Crystal record: CsSbTe2 (R-3m)

CsSbTe2 was built from NaSbTe2 (R-3m) by replacing Na by Cs.

How was it computed?
VASP relaxed the cell in r2SCAN, with PBE PAW potentials (Sb, Te, Cs_sv), a 520 eV cutoff, Gaussian smearing of 0.02 eV. That geometry also served for G0W0@r2SCAN (VASP).

Computing times, on virtual CPUs of a shared Intel Xeon server
Method | k-points | One run
r2SCAN (VASP) | 8×8×8 | 2.9 min on 1 CPU
MVS (VASP) | 8×8×8 | 8.3 min on 1 CPU
mBJ (VASP) | 8×8×8 | 9.5 min on 1 CPU
M06-SX (VASP) | 4×4×4 | 4.5 min on 2 CPUs
HSE06 (VASP) | 4×4×4 | 2.8 min on 12 CPUs
G0W0@r2SCAN (VASP) | 4×4×4 | 7.6 min on 16 CPUs
One run is the wall time to compute the 4-atom cell from scratch, at fixed geometry with those k-points, plus any analysis of its bands, orbitals and charges, which differs between methods. Semilocal runs correct the energies, forces and stresses of HSE06 (VASP) for a coarse k-mesh, and a single run's time leaves them out.

The G0W0@r2SCAN k-mesh misses a band edge, which was reached by a step of 0.17 eV along the r2SCAN bands. Spin-orbit coupling is left out of the gap, though the crystal holds Sb and Te. A mobility here is the drift mobility that phonons alone allow, with no impurities, defects or alloy disorder; a Hall mobility can be 0.6 to 2 times that. It is from the Boltzmann equation at the r2SCAN geometry, with bands fitted to a separate HSE06 run and spin–orbit coupling added. The phonons and couplings are PBEsol's, as the program for them takes no meta-GGA. The phonons are adjusted to match the speeds of sound and zone-centre vibrations of r2SCAN (VASP), and PBEsol's permittivity is lowered by a rule tuned to measured ones. In tests with r2SCAN the mobility was 0.7 to 1.2 times the highest measured one for the purest crystals (Si, Ge, GaAs and InP). Across 33 crystals this ratio was typically 1.3, as it was with PBEsol, and between 0.8 and 5 in four cases out of five. A change of under about 10% can be numerical. For holes, two kinds of valley lie so close in energy that HSE06's usual error could change the mobility greatly.

Where are the atoms?
The crystal is trigonal (R-3m). Its primitive cell in extended XYZ format, in Å:
4
Lattice="2.2667 3.9261 0 -2.2667 3.9261 0 0 -2.6174 8.9677" pbc="T T T"
Cs 0 0 0
Sb 0 2.617 4.484
Te 0 0 6.175
Te 0 5.235 2.792

What is known of its stability?
At 0 K, r2SCAN finds no imaginary vibration at the zone centre.

What does the calculation predict?
Band gap (eV): r2SCAN gives 0.90, G0W0@r2SCAN gives 1.26
Formation energy (eV/atom): r2SCAN gives −0.615
Volume per atom (Å³): r2SCAN gives 39.90
Electron mobility at 300 K (mean over directions), in cm²/(V s): r2SCAN gives 200

In r2SCAN the gap is indirect; the valence edge is mainly Te p; the conduction edge is mainly Sb p and Te s. The machine-learned potential PET-OMAD-S+D3(BJ) disagrees on the volume per atom, giving 36.12 Å³.